Relaxed structures: AgIn

In AgIn, one Ag atom in 18 was replaced by Cu or Au. All runs used one cell of 36 atoms, in which the atoms and the lattice relaxed.

AgIn (P-6m2), relaxed in LAK (VASP):
{"group": "P-6m2", "cell": {"a": 3.288, "c": 4.847}, "sites": [["Ag", "1a", 0, 0, 0], ["In", "1d", "1/3", "2/3", 0.5]]}

Cu substituting for Ag in AgIn (P-6m2), 1 in 18, relaxed in PBE (VASP):
{"group": "P-6m2", "cell": {"a": 9.913, "c": 9.109}, "sites": [["Ag", "1b", 0, 0, 0.5], ["Ag", "1c", "1/3", "2/3", 0], ["Ag", "1d", "1/3", "2/3", 0.5], ["Ag", "1e", "2/3", "1/3", 0], ["Ag", "1f", "2/3", "1/3", 0.5], ["Ag", "6l", 0.3561, 0.014, 0], ["Ag", "6m", 0.0076, 0.3137, 0.5], ["Cu", "1a", 0, 0, 0], ["In", "6n", 0.1093, 0.2185, 0.2279], ["In", "6n", 0.1094, 0.5547, 0.2578], ["In", "6n", 0.4439, 0.222, 0.2581]]}

Au substituting for Ag in AgIn (P-6m2), 1 in 18, relaxed in PBE (VASP):
{"group": "P-6m2", "cell": {"a": 9.825, "c": 9.251}, "sites": [["Ag", "1b", 0, 0, 0.5], ["Ag", "1c", "1/3", "2/3", 0], ["Ag", "1d", "1/3", "2/3", 0.5], ["Ag", "1e", "2/3", "1/3", 0], ["Ag", "1f", "2/3", "1/3", 0.5], ["Ag", "6l", 0.0097, 0.3473, 0], ["Ag", "6m", 0.3287, 0.0053, 0.5], ["Au", "1a", 0, 0, 0], ["In", "6n", 0.2221, 0.111, 0.2416], ["In", "6n", 0.2222, 0.4444, 0.255], ["In", "6n", 0.5554, 0.1108, 0.2519]]}

Au substituting for Ag in AgIn (P-6m2), 1 in 18, relaxed in LAK (VASP):
{"group": "P-6m2", "cell": {"a": 9.92, "c": 9.642}, "sites": [["Ag", "1b", 0, 0, 0.5], ["Ag", "1c", "1/3", "2/3", 0], ["Ag", "1d", "1/3", "2/3", 0.5], ["Ag", "1e", "2/3", "1/3", 0], ["Ag", "1f", "2/3", "1/3", 0.5], ["Ag", "6l", 0.3435, 0.0053, 0], ["Ag", "6m", 0.0028, 0.3308, 0.5], ["Au", "1a", 0, 0, 0], ["In", "6n", 0.11, 0.2201, 0.2427], ["In", "6n", 0.1103, 0.5552, 0.2516], ["In", "6n", 0.4444, 0.2222, 0.2527]]}
